Relaxed structures from a DFT study of interstitial F in Sc2O3 (Ia-3)

They can include metastable forms and reference structures, such as a clean host or a free molecule. Learned potentials proposed many of the starting structures, and made any amorphous part.

A periodic cell (FO48Sc32, charge -1), relaxed in r2SCAN:
81
Lattice="0 0 -9.8336 0 9.8336 0 9.8336 0 0" pbc="T T T"
Sc 2.397 2.778 -9.771
Sc 0.099 0.098 -9.741
O 3.69 1.316 -8.997
O 6.302 3.634 -8.907
O 1.391 6.214 -8.923
O 8.465 8.571 -8.901
O 5.837 6.318 -8.553
O 3.979 8.46 -8.555
F 1.386 1.385 -8.453
O 8.78 1.427 -8.533
O 0.844 3.69 -8.524
O 8.521 5.876 -8.454
O 6.215 0.915 -8.448
O 3.597 3.97 -8.437
O 1.307 8.777 -8.411
Sc 4.936 2.446 -7.758
Sc 9.822 7.37 -7.73
Sc 2.78 0.065 -7.442
Sc 2.081 4.935 -7.391
Sc 7.024 4.918 -7.383
Sc 7.72 9.832 -7.383
Sc 0.066 2.397 -7.06
Sc 4.896 7.388 -7.03
O 8.55 3.975 -6.33
O 3.624 5.861 -6.314
O 6.196 8.892 -6.319
O 3.969 1.401 -6.244
O 5.861 3.526 -6.217
O 0.932 6.301 -6.206
O 8.877 8.424 -6.199
O 1.317 0.841 -6.149
O 8.46 1.285 -5.862
O 1.403 3.596 -5.87
O 6.303 6.205 -5.861
O 3.51 8.549 -5.865
Sc 2.448 2.081 -4.904
Sc 7.388 2.81 -4.945
Sc 4.908 4.908 -4.931
Sc 9.832 4.897 -4.934
Sc 2.456 7.023 -4.922
Sc 7.369 7.719 -4.921
Sc 4.906 9.832 -4.942
Sc 9.823 9.821 -4.892
O 6.318 1.287 -4.003
O 3.525 3.622 -3.98
O 8.443 6.197 -3.995
O 1.387 8.52 -3.963
O 0.916 1.391 -3.625
O 8.893 3.52 -3.644
O 3.979 6.302 -3.634
O 5.845 8.443 -3.641
O 3.634 0.932 -3.538
O 6.205 3.977 -3.537
O 1.287 5.836 -3.522
O 8.535 8.868 -3.504
Sc 4.917 2.456 -2.816
Sc 0.003 7.375 -2.799
Sc 7.041 0.003 -2.464
Sc 2.81 4.893 -2.452
Sc 7.719 4.917 -2.473
Sc 2.111 9.821 -2.469
Sc 0 2.456 -2.119
Sc 4.919 7.367 -2.121
O 8.572 0.94 -1.375
O 1.286 3.976 -1.379
O 6.199 5.845 -1.397
O 3.641 8.877 -1.414
O 5.876 1.387 -1.319
O 3.975 3.51 -1.29
O 8.868 6.332 -1.306
O 0.939 8.464 -1.268
O 1.429 1.306 -1.059
O 8.425 3.639 -0.964
O 6.335 8.534 -0.971
O 3.521 6.196 -0.949
Sc 7.371 2.11 -0.018
Sc 4.897 4.905 -0.007
Sc 9.821 4.947 -0.017
Sc 7.375 7.04 -0.004
Sc 2.457 7.719 -0.007
Sc 4.948 9.823 -0.018

A periodic cell (FO48Sc32, charge +1), relaxed in r2SCAN:
81
Lattice="0 0 -9.8336 0 9.8336 0 9.8336 0 0" pbc="T T T"
Sc 4.926 0.042 -9.789
Sc 9.8 0.046 -9.808
Sc 7.348 2.172 -9.822
Sc 2.464 2.885 -9.82
Sc 0.005 5.009 -9.832
Sc 2.448 7.764 -9.793
O 3.494 1.332 -8.883
O 6.296 3.686 -8.894
O 1.387 6.261 -8.899
O 8.421 8.599 -8.902
O 5.858 6.369 -8.555
O 8.867 1.451 -8.547
O 0.925 3.584 -8.549
O 3.629 4.027 -8.456
O 8.538 5.91 -8.451
O 3.96 8.494 -8.517
O 6.178 1.009 -8.439
O 1.264 8.949 -8.397
Sc 4.9 2.522 -7.728
Sc 9.819 7.412 -7.709
Sc 7.663 0.042 -7.416
Sc 2.098 4.945 -7.389
Sc 7.023 4.971 -7.382
Sc 2.777 0.029 -7.347
Sc 9.812 2.532 -7.047
Sc 4.923 7.424 -7.028
O 8.533 4.025 -6.304
O 3.654 5.864 -6.337
O 0.916 6.258 -6.274
O 6.174 8.955 -6.291
O 1.246 1.017 -6.243
O 3.966 1.443 -6.196
O 5.849 3.567 -6.211
O 8.811 8.506 -6.232
O 8.355 1.36 -5.914
O 1.395 3.655 -5.853
O 6.324 6.257 -5.858
O 3.531 8.571 -5.851
Sc 9.632 0.098 -5.019
Sc 2.526 2.179 -4.975
Sc 2.524 6.955 -4.979
Sc 4.897 0.023 -4.889
Sc 7.34 2.868 -4.919
Sc 0.002 4.959 -4.927
Sc 4.944 4.957 -4.917
Sc 7.351 7.762 -4.895
O 0.984 8.286 -4.72
O 6.29 1.336 -3.967
O 3.535 3.679 -3.992
O 8.452 6.259 -3.974
F 0.891 1.366 -3.593
O 8.922 3.518 -3.625
O 4.03 6.313 -3.623
O 1.878 8.471 -3.595
O 5.85 8.491 -3.611
O 3.575 1.042 -3.5
O 6.224 4.029 -3.523
O 1.302 5.857 -3.547
O 8.563 8.986 -3.5
Sc 4.925 2.522 -2.798
Sc 0.055 7.431 -2.819
Sc 2.818 4.97 -2.461
Sc 7.729 4.997 -2.47
Sc 7.011 0.053 -2.436
Sc 2.223 0.13 -2.238
Sc 4.915 7.409 -2.101
Sc 9.757 2.585 -2.013
O 8.529 1.017 -1.381
O 1.279 4.047 -1.383
O 6.213 5.908 -1.401
O 5.837 1.441 -1.273
O 3.973 3.579 -1.289
O 8.918 6.384 -1.313
O 3.651 8.953 -1.333
O 0.939 8.53 -1.226
O 1.353 1.397 -0.922
O 8.428 3.705 -0.927
O 3.519 6.267 -0.939
O 6.302 8.595 -0.927
Sc 4.916 4.98 -0.002
Sc 7.378 7.077 -0.013

A periodic cell (FO48Sc32, charge +3), relaxed in r2SCAN:
81
Lattice="0 0 -9.8336 0 9.8336 0 9.8336 0 0" pbc="T T T"
Sc 4.921 0.005 -9.792
Sc 7.317 2.192 -9.78
Sc 0.017 4.93 -9.785
Sc 2.507 7.698 -9.809
Sc 0.126 9.79 -9.765
O 3.528 1.299 -8.912
O 6.334 3.655 -8.897
O 1.404 6.215 -8.884
O 8.487 8.561 -8.898
O 8.899 1.4 -8.664
O 0.971 3.522 -8.559
O 5.88 6.319 -8.552
O 3.652 3.994 -8.452
O 3.998 8.454 -8.547
O 6.211 0.975 -8.436
O 8.562 5.868 -8.43
O 1.317 8.896 -8.409
Sc 4.928 2.497 -7.728
Sc 0.013 7.355 -7.715
Sc 2.848 0.008 -7.397
Sc 7.72 0.01 -7.41
Sc 2.142 4.933 -7.38
Sc 7.046 4.934 -7.375
Sc 0.01 2.498 -7.065
Sc 4.922 7.373 -7.053
O 1.325 0.965 -6.315
O 8.562 3.981 -6.318
O 3.648 5.876 -6.307
O 6.216 8.891 -6.338
O 4.007 1.413 -6.242
O 5.881 3.54 -6.213
O 0.967 6.337 -6.202
O 8.905 8.449 -6.164
O 8.491 1.273 -5.884
O 1.402 3.643 -5.881
O 6.338 6.215 -5.864
O 3.519 8.566 -5.876
Sc 0.101 9.807 -5.102
Sc 4.904 0.011 -4.967
Sc 2.588 2.196 -5.018
Sc 0.017 4.949 -4.953
Sc 7.323 7.688 -4.973
Sc 7.392 2.803 -4.933
Sc 4.948 4.937 -4.928
Sc 2.491 7.048 -4.931
O 6.255 1.305 -4.013
O 3.565 3.658 -4.003
O 1.361 8.611 -3.951
O 8.486 6.304 -3.939
F 1.049 1.556 -3.696
O 5.836 8.444 -3.662
O 3.61 0.973 -3.563
O 8.951 3.546 -3.643
O 4.005 6.324 -3.636
O 6.248 3.988 -3.544
O 1.343 5.842 -3.544
O 8.522 8.792 -3.245
O 8.765 0.389 -3.08
Sc 4.921 2.508 -2.831
Sc 0.15 7.26 -2.719
Sc 6.735 0.004 -2.466
Sc 2.869 4.938 -2.47
Sc 7.741 4.941 -2.472
Sc 2.202 9.807 -2.423
Sc 0.097 2.65 -2.095
Sc 4.931 7.343 -2.104
O 8.682 0.738 -1.657
O 1.326 4.048 -1.386
O 6.238 5.859 -1.395
O 3.666 8.909 -1.397
O 5.887 1.425 -1.278
O 4.003 3.541 -1.3
O 8.929 6.275 -1.263
O 1.01 8.428 -1.253
O 1.394 1.32 -1.026
O 8.492 3.557 -0.97
O 3.551 6.216 -0.944
O 6.287 8.55 -0.923
Sc 2.498 2.822 -0.006
Sc 4.932 4.944 -0.004
Sc 7.396 7.041 -0.001

A periodic cell (FO48Sc32, atomic moments summing to 0.9 μB), relaxed in r2SCAN:
81
Lattice="0 0 -9.8336 0 9.8336 0 9.8336 0 0" pbc="T T T"
Sc 4.919 0.062 -9.79
Sc 7.339 2.163 -9.824
Sc 9.817 4.99 -9.829
Sc 2.441 7.777 -9.794
O 3.499 1.361 -8.894
O 6.274 3.68 -8.906
O 1.361 6.26 -8.881
O 8.397 8.6 -8.91
O 8.867 1.432 -8.556
O 0.907 3.574 -8.551
O 5.832 6.354 -8.562
O 3.974 8.489 -8.557
O 1.242 8.956 -8.454
O 6.183 1.017 -8.417
O 3.596 4.039 -8.439
O 8.519 5.904 -8.449
Sc 4.882 2.516 -7.72
Sc 9.803 7.415 -7.731
Sc 7.65 0.037 -7.388
Sc 2.76 0.062 -7.407
Sc 2.082 4.985 -7.361
Sc 7.009 4.957 -7.387
Sc 4.884 7.42 -7.053
Sc 9.791 2.517 -7.041
O 1.242 1.01 -6.284
O 8.52 4.02 -6.298
O 3.614 5.893 -6.289
O 6.134 8.927 -6.281
O 3.934 1.432 -6.197
O 5.856 3.537 -6.218
O 0.898 6.367 -6.206
O 8.832 8.48 -6.232
O 3.428 8.57 -6.043
O 8.387 1.323 -5.876
O 1.36 3.687 -5.865
O 6.303 6.233 -5.883
Sc 2.501 2.205 -4.994
Sc 9.729 9.828 -5.022
Sc 7.331 2.817 -4.908
Sc 4.923 4.932 -4.937
Sc 9.818 4.987 -4.924
Sc 2.527 7.087 -4.858
Sc 7.318 7.756 -4.928
Sc 4.715 9.742 -4.808
O 6.216 1.297 -3.972
O 3.502 3.688 -4.018
O 8.416 6.247 -3.98
O 1.246 8.646 -4.048
F 0.85 1.474 -3.66
O 8.899 3.539 -3.622
O 4.083 6.18 -3.588
O 5.899 8.444 -3.602
O 3.426 8.475 -3.615
O 3.496 1.151 -3.496
O 6.209 3.991 -3.533
O 1.29 5.94 -3.517
O 8.516 8.967 -3.549
Sc 4.889 2.516 -2.808
Sc 9.789 7.426 -2.818
Sc 6.992 0.056 -2.466
Sc 2.801 4.953 -2.471
Sc 7.683 4.979 -2.468
Sc 2.2 9.761 -2.442
Sc 4.817 7.459 -2.114
Sc 9.765 2.562 -2.037
O 8.515 1.003 -1.405
O 1.252 4.039 -1.392
O 6.172 5.905 -1.401
O 5.837 1.455 -1.279
O 3.943 3.584 -1.291
O 8.862 6.364 -1.297
O 0.933 8.465 -1.304
O 3.596 9.023 -1.212
O 1.358 1.343 -0.998
O 8.415 3.687 -0.929
O 3.475 6.274 -0.946
O 6.266 8.602 -0.944
Sc 9.805 0.045 -0.03
Sc 2.431 2.854 -0.015
Sc 4.887 4.978 -0.012
Sc 7.33 7.078 -0.022

A periodic cell (FO48Sc32, charge +2, atomic moments summing to 0.9 μB), relaxed in r2SCAN:
81
Lattice="0 0 -9.8336 0 9.8336 0 9.8336 0 0" pbc="T T T"
Sc 0.031 0 -9.813
Sc 4.931 0.015 -9.815
Sc 7.376 2.131 -9.798
Sc 0.022 4.93 -9.814
Sc 2.489 7.724 -9.816
O 3.535 1.308 -8.919
O 6.333 3.652 -8.902
O 1.413 6.221 -8.894
O 8.468 8.557 -8.88
O 0.972 3.536 -8.557
O 4.003 8.453 -8.553
O 8.917 1.408 -8.536
O 3.649 4.001 -8.456
O 5.88 6.327 -8.547
O 6.222 0.958 -8.434
O 8.565 5.865 -8.436
O 1.31 8.911 -8.413
Sc 4.942 2.498 -7.749
Sc 0.023 7.359 -7.735
Sc 2.865 0.013 -7.419
Sc 7.72 0.002 -7.391
Sc 2.144 4.942 -7.387
Sc 7.046 4.925 -7.392
Sc 0.03 2.516 -7.051
Sc 4.928 7.386 -7.047
O 1.373 1.01 -6.352
O 8.567 3.984 -6.31
O 3.656 5.879 -6.314
O 6.218 8.89 -6.316
O 4.038 1.415 -6.238
O 5.882 3.543 -6.214
O 0.965 6.333 -6.204
O 8.901 8.423 -6.164
O 8.504 1.28 -5.882
O 1.43 3.658 -5.87
O 6.338 6.216 -5.863
O 3.525 8.569 -5.867
Sc 0.178 9.778 -5.183
Sc 2.61 2.193 -5.018
Sc 7.326 7.671 -4.954
Sc 4.929 0.01 -4.925
Sc 7.388 2.813 -4.921
Sc 0.026 4.924 -4.937
Sc 4.952 4.937 -4.92
Sc 2.506 7.036 -4.938
O 6.253 1.341 -3.99
O 3.568 3.663 -3.998
O 8.493 6.237 -3.96
O 1.37 8.586 -3.963
F 1.03 1.524 -3.706
O 8.683 0.176 -3.568
O 3.596 0.974 -3.561
O 8.934 3.512 -3.624
O 4.017 6.335 -3.634
O 5.889 8.479 -3.635
O 6.24 4.003 -3.535
O 1.357 5.829 -3.547
O 8.499 8.681 -3.221
Sc 4.916 2.501 -2.824
Sc 0.161 7.237 -2.737
Sc 2.859 4.931 -2.451
Sc 7.741 4.936 -2.461
Sc 6.908 0.103 -2.398
Sc 2.179 9.805 -2.421
Sc 4.951 7.384 -2.108
Sc 9.796 2.53 -2.045
O 1.297 4.001 -1.402
O 6.237 5.878 -1.399
O 3.651 8.916 -1.401
O 8.532 0.953 -1.318
O 5.834 1.439 -1.271
O 3.993 3.553 -1.298
O 8.932 6.299 -1.274
O 0.985 8.434 -1.27
O 1.398 1.302 -1.022
O 8.458 3.637 -0.931
O 3.55 6.23 -0.945
O 6.302 8.567 -0.914
Sc 2.483 2.825 -0.021
Sc 4.938 4.944 -0.004
Sc 7.394 7.046 -0.002

A periodic cell (FO48Sc32, charge +3), relaxed in r2SCAN:
81
Lattice="0 0 -9.8336 0 9.8336 0 9.8336 0 0" pbc="T T T"
O 3.523 1.308 -8.912
O 6.241 3.674 -8.905
O 1.341 6.3 -8.866
O 8.47 8.613 -8.883
F 8.754 1.653 -8.636
O 0.884 3.575 -8.565
O 3.934 8.442 -8.566
O 6.204 0.986 -8.475
O 3.581 4.005 -8.458
O 8.478 5.846 -8.463
O 5.817 6.352 -8.545
O 1.304 8.804 -8.072
O 0.517 0.148 -7.777
Sc 4.884 2.517 -7.736
Sc 9.685 7.249 -7.632
Sc 3.063 0.014 -7.365
Sc 2.095 4.961 -7.389
Sc 6.952 4.958 -7.381
Sc 7.649 9.817 -7.347
Sc 9.733 2.697 -7.02
Sc 4.896 7.373 -7.014
O 1.179 0.847 -6.675
O 8.493 4.083 -6.294
O 3.593 5.885 -6.308
O 6.168 8.94 -6.314
O 3.902 1.444 -6.174
O 5.811 3.554 -6.216
O 0.907 6.285 -6.177
O 8.815 8.424 -6.153
O 8.453 1.339 -5.952
O 1.338 3.581 -5.879
O 6.273 6.241 -5.858
O 3.545 8.576 -5.825
Sc 4.913 0.03 -4.869
Sc 7.331 2.846 -4.929
Sc 4.902 4.972 -4.913
Sc 9.803 4.955 -4.865
Sc 2.435 7.061 -4.91
Sc 7.32 7.723 -4.888
Sc 2.508 2.233 -4.828
Sc 9.715 9.823 -4.849
O 6.308 1.324 -3.987
O 3.498 3.689 -3.966
O 8.423 6.242 -3.961
O 1.345 8.591 -3.985
O 0.926 1.426 -3.724
O 8.852 3.547 -3.64
O 3.947 6.343 -3.628
O 5.827 8.477 -3.622
O 3.618 1.004 -3.504
O 6.178 4.014 -3.535
O 1.26 5.898 -3.508
O 8.514 8.938 -3.493
Sc 4.904 2.521 -2.802
Sc 9.805 7.388 -2.796
Sc 2.109 0.035 -2.486
Sc 6.969 0.023 -2.468
Sc 2.774 4.96 -2.451
Sc 7.675 4.963 -2.46
Sc 9.805 2.525 -2.146
Sc 4.904 7.401 -2.126
O 8.493 0.992 -1.394
O 1.257 4 -1.403
O 6.171 5.895 -1.388
O 3.601 8.909 -1.418
O 5.794 1.424 -1.316
O 3.946 3.566 -1.291
O 8.861 6.36 -1.288
O 0.916 8.479 -1.242
O 1.329 1.3 -0.954
O 8.409 3.669 -0.967
O 3.483 6.234 -0.948
O 6.295 8.584 -0.943
Sc 9.729 0.015 -0.188
Sc 7.213 2.224 -0.108
Sc 2.486 7.697 -0.065
Sc 4.903 0.018 -0.036
Sc 2.435 2.83 -0.017
Sc 4.877 4.965 -0.006
Sc 9.799 4.971 -0.038
Sc 7.338 7.068 -0.013

A periodic cell (FO48Sc32, charge +3), relaxed in r2SCAN:
81
Lattice="0 0 -9.8336 0 9.8336 0 9.8336 0 0" pbc="T T T"
F 6.371 3.624 -8.954
O 1.379 6.204 -8.974
O 3.589 1.376 -8.88
O 8.475 8.54 -8.942
O 8.963 1.377 -8.597
O 1.002 3.498 -8.609
O 5.928 6.281 -8.604
O 4.036 8.494 -8.623
O 6.281 0.948 -8.492
O 8.584 5.836 -8.481
O 1.335 8.883 -8.486
O 3.868 4.152 -8.197
Sc 0.013 7.394 -7.779
Sc 5.033 2.277 -7.644
Sc 7.807 0.003 -7.412
Sc 1.824 4.927 -7.413
Sc 2.83 9.815 -7.409
Sc 7.116 4.964 -7.328
Sc 5.087 7.528 -7.162
Sc 0.041 2.417 -7.051
O 3.85 4.639 -6.81
O 3.559 6.061 -6.771
O 1.343 0.926 -6.335
O 6.016 3.457 -6.255
O 8.615 3.981 -6.342
O 8.934 8.436 -6.25
O 6.276 8.955 -6.34
O 4.023 1.353 -6.213
O 0.927 6.311 -6.217
O 8.505 1.276 -5.896
O 1.383 3.614 -5.864
O 6.291 6.206 -5.914
O 3.588 8.468 -5.941
Sc 7.427 7.723 -4.95
Sc 0.043 9.821 -4.957
Sc 2.482 2.107 -4.935
Sc 7.455 2.747 -4.938
Sc 0.011 4.898 -4.901
Sc 2.44 7.068 -4.916
Sc 4.944 9.807 -4.915
Sc 5.072 4.841 -4.849
O 6.329 1.273 -4.002
O 3.589 3.619 -3.989
O 8.448 6.192 -4.013
O 1.437 8.536 -4.02
O 4.007 6.281 -3.757
O 0.976 1.38 -3.668
O 5.901 8.428 -3.681
O 8.922 3.514 -3.644
O 8.584 8.882 -3.572
O 3.661 0.936 -3.547
O 6.25 3.944 -3.535
O 1.318 5.866 -3.543
Sc 4.951 2.42 -2.807
Sc 0.018 7.373 -2.834
Sc 2.82 4.904 -2.513
Sc 7.769 4.907 -2.492
Sc 2.142 9.816 -2.508
Sc 7.07 9.811 -2.512
Sc 0.03 2.438 -2.174
Sc 4.941 7.409 -2.199
O 1.309 3.942 -1.46
O 6.227 5.867 -1.464
O 8.594 0.912 -1.436
O 3.663 8.897 -1.449
O 5.92 1.397 -1.322
O 8.915 6.295 -1.335
O 0.98 8.426 -1.331
O 4.015 3.534 -1.201
O 1.437 1.261 -0.986
O 8.441 3.61 -0.958
O 3.562 6.212 -1.007
O 6.325 8.543 -0.991
Sc 4.945 0.02 -0.081
Sc 7.49 2.025 -0.097
Sc 2.425 2.723 -0.098
Sc 0.013 4.915 -0.086
Sc 4.962 5.052 -0.147
Sc 7.427 7.041 -0.057
Sc 2.488 7.728 -0.045
Sc 0.048 9.794 -0.045

A periodic cell (FO48Sc32, charge +2, atomic moments summing to 0.9 μB), relaxed in r2SCAN:
81
Lattice="0 0 -9.8336 0 9.8336 0 9.8336 0 0" pbc="T T T"
Sc 4.894 4.962 -9.807
Sc 7.354 7.038 -9.813
Sc 2.502 7.704 -9.808
Sc 4.934 9.796 -9.821
O 3.57 1.276 -8.885
O 6.259 3.672 -8.901
O 1.407 6.168 -8.868
O 8.436 8.581 -8.87
O 6.308 0.989 -8.487
O 8.597 2.232 -8.482
F 0.945 3.508 -8.5
O 5.863 6.326 -8.525
O 3.997 8.436 -8.526
O 1.291 8.877 -8.465
O 9.494 1.204 -8.389
O 3.576 3.953 -8.444
O 8.565 5.859 -8.441
Sc 4.927 2.472 -7.705
Sc 0.018 7.38 -7.695
Sc 7.041 4.93 -7.357
Sc 2.808 9.832 -7.365
Sc 2.181 4.994 -7.316
Sc 7.697 9.782 -7.314
Sc 4.936 7.384 -7.007
Sc 0.042 2.509 -6.769
O 3.658 5.872 -6.298
O 6.224 8.907 -6.309
O 1.336 0.941 -6.232
O 4.004 1.393 -6.203
O 5.877 3.539 -6.2
O 8.564 4.041 -6.233
O 0.977 6.344 -6.176
O 8.902 8.449 -6.18
O 8.462 1.305 -5.861
O 3.545 8.553 -5.851
O 1.441 3.669 -5.849
O 6.33 6.22 -5.842
Sc 4.926 0.007 -4.912
Sc 2.499 2.106 -4.89
Sc 7.378 2.834 -4.886
Sc 4.943 4.932 -4.9
Sc 0.02 4.959 -4.872
Sc 2.493 7.052 -4.885
Sc 7.387 7.725 -4.891
Sc 0.03 9.829 -4.879
O 6.328 1.295 -3.983
O 3.536 3.645 -3.972
O 8.459 6.226 -3.965
O 1.415 8.555 -3.968
O 0.952 1.406 -3.598
O 8.92 3.538 -3.606
O 3.996 6.309 -3.617
O 5.872 8.447 -3.626
O 3.641 0.937 -3.533
O 6.219 3.987 -3.511
O 1.31 5.863 -3.492
O 8.57 8.914 -3.488
Sc 4.909 2.465 -2.854
Sc 0.024 7.375 -2.83
Sc 7.717 4.955 -2.474
Sc 2.155 9.832 -2.463
Sc 7.027 9.823 -2.464
Sc 2.817 4.924 -2.447
Sc 0.01 2.463 -2.079
Sc 4.931 7.376 -2.11
O 6.209 5.863 -1.369
O 3.652 8.89 -1.372
O 8.511 0.979 -1.295
O 5.764 1.353 -1.35
O 4.006 3.515 -1.286
O 1.305 3.96 -1.315
O 8.905 6.353 -1.279
O 1.008 8.371 -1.318
O 8.432 3.685 -0.96
O 1.397 1.252 -0.927
O 3.526 6.205 -0.94
O 6.33 8.546 -0.937
Sc 7.155 2.242 -0.209
Sc 0.023 9.661 -0.157
Sc 2.558 2.761 -0.059
Sc 9.81 5.018 -0.062

A periodic cell (FO48Sc32, charge +1), relaxed in r2SCAN:
81
Lattice="0 0 -9.8336 0 9.8336 0 9.8336 0 0" pbc="T T T"
Sc 2.393 2.765 -9.82
Sc 4.867 4.861 -9.813
Sc 7.334 6.974 -9.812
Sc 2.387 7.713 -9.815
Sc 4.852 9.822 -9.803
O 3.461 1.27 -8.888
O 6.256 3.582 -8.9
O 1.343 6.171 -8.899
O 8.391 8.511 -8.898
O 8.84 1.365 -8.553
O 0.889 3.505 -8.548
O 5.795 6.27 -8.532
O 3.929 8.404 -8.521
O 1.236 8.876 -8.457
O 6.149 0.904 -8.409
O 3.571 3.957 -8.425
O 8.5 5.818 -8.443
Sc 4.859 2.438 -7.752
Sc 9.796 7.353 -7.771
Sc 2.067 4.894 -7.38
Sc 6.995 4.867 -7.4
Sc 2.731 9.815 -7.39
Sc 7.691 9.818 -7.381
Sc 9.786 2.436 -7.038
Sc 4.879 7.354 -7.006
O 1.244 0.94 -6.315
O 8.512 3.956 -6.303
O 3.588 5.85 -6.254
O 8.926 8.441 -6.255
O 3.889 1.433 -6.231
O 5.816 3.471 -6.21
O 0.887 6.306 -6.214
O 6.193 8.845 -6.217
O 8.398 1.27 -5.87
O 1.355 3.622 -5.866
O 6.299 6.136 -5.891
O 3.473 8.555 -5.876
Sc 7.503 7.609 -5.052
Sc 4.846 0.116 -5.035
Sc 4.934 4.812 -4.986
Sc 2.341 7.049 -4.99
Sc 9.802 0.008 -4.917
Sc 2.394 2.124 -4.907
Sc 7.367 2.776 -4.905
Sc 9.815 4.867 -4.907
O 6.296 1.252 -3.987
O 3.483 3.654 -3.976
O 8.462 6.161 -3.987
O 1.364 8.541 -3.982
O 0.894 1.389 -3.625
O 8.86 3.498 -3.621
F 3.962 6.309 -3.616
O 8.528 8.887 -3.575
O 3.575 0.966 -3.54
O 6.165 3.96 -3.536
O 1.317 5.857 -3.546
O 6.218 7.745 -3.422
O 5.154 8.751 -3.358
Sc 4.887 2.425 -2.8
Sc 9.805 7.368 -2.813
Sc 7.682 4.902 -2.452
Sc 6.966 9.746 -2.465
Sc 2.076 9.824 -2.452
Sc 2.709 4.819 -2.411
Sc 9.758 2.407 -2.103
Sc 4.866 7.353 -1.893
O 8.464 0.881 -1.411
O 1.224 3.938 -1.402
O 5.802 1.349 -1.29
O 3.912 3.468 -1.277
O 6.167 5.774 -1.327
O 8.851 6.282 -1.297
O 0.877 8.421 -1.296
O 3.522 8.896 -1.294
O 3.446 6.154 -0.959
O 1.323 1.265 -0.934
O 8.382 3.591 -0.94
O 6.237 8.508 -0.847
Sc 7.317 2.062 -0.013
Sc 9.775 4.883 -0.001
Sc 9.766 9.802 -0.018

A periodic cell (FO48Sc32, charge +1), relaxed in r2SCAN:
81
Lattice="0 0 -9.8336 0 9.8336 0 9.8336 0 0" pbc="T T T"
Sc 9.809 0.046 -9.808
Sc 7.317 2.147 -9.812
Sc 7.327 7.049 -9.828
Sc 2.426 7.765 -9.823
O 3.846 1.574 -9.53
O 6.227 3.657 -8.894
O 1.338 6.201 -8.895
O 8.384 8.581 -8.886
F 0.797 3.577 -8.564
O 8.875 1.449 -8.514
O 2.84 1.532 -8.464
O 3.52 4.078 -8.49
O 8.486 5.869 -8.46
O 5.799 6.367 -8.548
O 3.926 8.553 -8.5
O 6.165 0.956 -8.402
O 1.225 8.868 -8.398
Sc 4.799 2.482 -7.733
Sc 9.765 7.393 -7.713
Sc 7.683 0.018 -7.357
Sc 6.957 4.931 -7.387
Sc 2.105 5.017 -7.33
Sc 2.68 9.719 -7.205
Sc 4.901 7.414 -7.003
Sc 9.736 2.421 -6.935
O 8.486 3.997 -6.319
O 3.583 5.897 -6.307
O 6.174 8.915 -6.297
O 1.219 0.94 -6.249
O 3.952 1.367 -6.164
O 5.775 3.544 -6.231
O 0.896 6.353 -6.192
O 8.856 8.465 -6.187
O 1.35 3.645 -5.929
O 6.268 6.225 -5.859
O 8.395 1.314 -5.824
O 3.512 8.526 -5.774
Sc 4.899 0.032 -4.889
Sc 9.785 0.017 -4.863
Sc 2.431 2.133 -4.904
Sc 7.305 2.848 -4.921
Sc 4.872 4.933 -4.924
Sc 9.781 4.942 -4.92
Sc 2.408 7.043 -4.879
Sc 7.337 7.744 -4.91
O 6.282 1.325 -3.97
O 3.471 3.661 -4.007
O 8.406 6.229 -3.981
O 1.365 8.579 -3.951
O 0.901 1.431 -3.61
O 8.842 3.549 -3.638
O 3.941 6.331 -3.631
O 5.836 8.466 -3.622
O 3.595 0.978 -3.495
O 6.157 4.011 -3.541
O 1.235 5.882 -3.527
O 8.515 8.916 -3.505
Sc 4.879 2.482 -2.8
Sc 9.805 7.421 -2.81
Sc 7.011 0.043 -2.468
Sc 7.664 4.943 -2.483
Sc 2.776 4.978 -2.486
Sc 2.088 0.051 -2.424
Sc 9.769 2.485 -2.106
Sc 4.881 7.392 -2.131
O 8.512 0.973 -1.364
O 3.947 3.634 -1.362
O 1.218 4.055 -1.396
O 6.166 5.884 -1.398
O 3.621 8.903 -1.375
O 5.847 1.407 -1.289
O 8.84 6.367 -1.304
O 0.911 8.484 -1.265
O 6.33 8.546 -0.981
O 1.338 1.358 -0.941
O 8.383 3.678 -0.935
O 3.471 6.255 -0.943
Sc 2.42 2.947 -0.129
Sc 9.731 5.051 -0.085
Sc 4.867 4.968 -0.011
Sc 5.02 9.731 -0.012
